Relaxed structures: SrCuO2

A uniaxial stress strained SrCuO2 along [001]. Positive strain is tensile. The atoms and the rest of the lattice relaxed, so that the only stress is the imposed one.

SrCuO2 (Cmcm), relaxed in r2SCAN (VASP):
{"group": "Cmcm", "cell": {"a": 3.599, "b": 16.202, "c": 3.93}, "sites": [["Cu", "4c", 0, 0.4381, 0.75], ["O", "4c", 0, 0.321, 0.75], ["O", "4c", 0, 0.4451, 0.25], ["Sr", "4c", 0, 0.1674, 0.75]]}

SrCuO2 (Cmcm), relaxed in WC (SIESTA):
{"group": "Cmcm", "cell": {"a": 3.573, "b": 16.147, "c": 3.925}, "sites": [["Cu", "4c", 0, 0.4381, 0.75], ["O", "4c", 0, 0.3205, 0.75], ["O", "4c", 0, 0.4443, 0.25], ["Sr", "4c", 0, 0.1677, 0.75]]}

SrCuO2 (Cmcm), -1.2% uniaxial strain along [001], relaxed in r2SCAN (VASP):
{"group": "Cmcm", "cell": {"a": 3.605, "b": 16.272, "c": 3.883}, "sites": [["Cu", "4c", 0, 0.438, 0.75], ["O", "4c", 0, 0.3208, 0.75], ["O", "4c", 0, 0.4452, 0.25], ["Sr", "4c", 0, 0.1676, 0.75]]}

SrCuO2 (Cmcm), -1.2% uniaxial strain along [001], relaxed in PBEsol (VASP):
{"group": "Cmcm", "cell": {"a": 3.587, "b": 16.16, "c": 3.868}, "sites": [["Cu", "4c", 0, 0.4376, 0.75], ["O", "4c", 0, 0.3203, 0.75], ["O", "4c", 0, 0.4451, 0.25], ["Sr", "4c", 0, 0.1677, 0.75]]}

SrCuO2 (Cmcm), -1.2% uniaxial strain along [001], relaxed in WC (SIESTA):
{"group": "Cmcm", "cell": {"a": 3.578, "b": 16.22, "c": 3.878}, "sites": [["Cu", "4c", 0, 0.4379, 0.75], ["O", "4c", 0, 0.3203, 0.75], ["O", "4c", 0, 0.4445, 0.25], ["Sr", "4c", 0, 0.1679, 0.75]]}

SrCuO2 (Cmcm), -2.4% uniaxial strain along [001], relaxed in r2SCAN (VASP):
{"group": "Cmcm", "cell": {"a": 3.612, "b": 16.349, "c": 3.836}, "sites": [["Cu", "4c", 0, 0.4379, 0.75], ["O", "4c", 0, 0.3206, 0.75], ["O", "4c", 0, 0.4453, 0.25], ["Sr", "4c", 0, 0.1678, 0.75]]}

SrCuO2 (Cmcm), -2.4% uniaxial strain along [001], relaxed in PBEsol (VASP):
{"group": "Cmcm", "cell": {"a": 3.593, "b": 16.238, "c": 3.821}, "sites": [["Cu", "4c", 0, 0.4375, 0.75], ["O", "4c", 0, 0.32, 0.75], ["O", "4c", 0, 0.4453, 0.25], ["Sr", "4c", 0, 0.1679, 0.75]]}

SrCuO2 (Cmcm), -2.4% uniaxial strain along [001], relaxed in WC (SIESTA):
{"group": "Cmcm", "cell": {"a": 3.585, "b": 16.297, "c": 3.83}, "sites": [["Cu", "4c", 0, 0.4378, 0.75], ["O", "4c", 0, 0.32, 0.75], ["O", "4c", 0, 0.4447, 0.25], ["Sr", "4c", 0, 0.1681, 0.75]]}

SrCuO2 (Cmcm), -3.6% uniaxial strain along [001], relaxed in r2SCAN (VASP):
{"group": "Cmcm", "cell": {"a": 3.619, "b": 16.43, "c": 3.788}, "sites": [["Cu", "4c", 0, 0.4377, 0.75], ["O", "4c", 0, 0.3204, 0.75], ["O", "4c", 0, 0.4454, 0.25], ["Sr", "4c", 0, 0.1681, 0.75]]}

SrCuO2 (Cmcm), -3.6% uniaxial strain along [001], relaxed in PBEsol (VASP):
{"group": "Cmcm", "cell": {"a": 3.6, "b": 16.324, "c": 3.774}, "sites": [["Cu", "4c", 0, 0.4372, 0.75], ["O", "4c", 0, 0.3198, 0.75], ["O", "4c", 0, 0.4456, 0.25], ["Sr", "4c", 0, 0.1681, 0.75]]}

SrCuO2 (Cmcm), -3.6% uniaxial strain along [001], relaxed in WC (SIESTA):
{"group": "Cmcm", "cell": {"a": 3.592, "b": 16.379, "c": 3.783}, "sites": [["Cu", "4c", 0, 0.4375, 0.75], ["O", "4c", 0, 0.3198, 0.75], ["O", "4c", 0, 0.4449, 0.25], ["Sr", "4c", 0, 0.1684, 0.75]]}

SrCuO2 (Cmcm), -3.6% uniaxial strain along [001], other dimensions held, relaxed in r2SCAN (VASP):
{"group": "Cmcm", "cell": {"a": 3.598, "b": 16.202, "c": 3.788}, "sites": [["Cu", "4c", 0, 0.4375, 0.75], ["O", "4c", 0, 0.3198, 0.75], ["O", "4c", 0, 0.4451, 0.25], ["Sr", "4c", 0, 0.168, 0.75]]}

SrCuO2 (Cmcm), -3.6% uniaxial strain along [001], other dimensions held, relaxed in PBEsol (VASP):
{"group": "Cmcm", "cell": {"a": 3.581, "b": 16.085, "c": 3.774}, "sites": [["Cu", "4c", 0, 0.437, 0.75], ["O", "4c", 0, 0.3191, 0.75], ["O", "4c", 0, 0.445, 0.25], ["Sr", "4c", 0, 0.168, 0.75]]}

SrCuO2 (Cmcm), -3.6% uniaxial strain along [001], other dimensions held, relaxed in WC (SIESTA):
{"group": "Cmcm", "cell": {"a": 3.573, "b": 16.146, "c": 3.783}, "sites": [["Cu", "4c", 0, 0.4373, 0.75], ["O", "4c", 0, 0.3192, 0.75], ["O", "4c", 0, 0.4444, 0.25], ["Sr", "4c", 0, 0.1683, 0.75]]}
